Cu2GeSnO4 (P4mm)

This crystal was built from Mg2CdSnO4 (P4mm; itself made from SnO by substitution) by replacing Mg by Cu, then replacing Cd by Ge.

rev-vdW-DF2: plane-wave DFT (VASP), gave the structure

Computing times, on virtual CPUs of a shared server
Method | k-points | One run
rev-vdW-DF2 (VASP) | 10×10×5 | 2.7 min on 8 CPUs
One run is the wall time to compute the 8-atom cell from scratch, at fixed geometry with those k-points, plus any analysis of its bands, orbitals and charges, which differs between methods.

A machine-learned potential finds that this structure, once disturbed, distorts and gains at least 31 meV per atom. The density of states is a broadened average over interpolated bands, and can be 20% or more from the value at the Fermi level itself.

Property | rev-vdW-DF2
Formation energy (eV/atom) | −0.936
Volume per atom (Å³) | 14.08
Density of states at E_F (states/eV per atom) | 0.30

It has no band gap in rev-vdW-DF2, and the states at the Fermi level are mainly Cu d and O p.

The crystal is tetragonal (P4mm). Its primitive cell in POSCAR format:
Cu2GeSnO4
1.0
3.7815 0 0
0 3.7815 0
0 0 7.8751
O Cu Ge Sn
4 2 1 1
Direct
0.5 0 0.9592
0 0.5 0.9592
0.5 0 0.5472
0 0.5 0.5472
0 0 0.5984
0.5 0.5 0.9099
0 0 0.0841
0.5 0.5 0.3948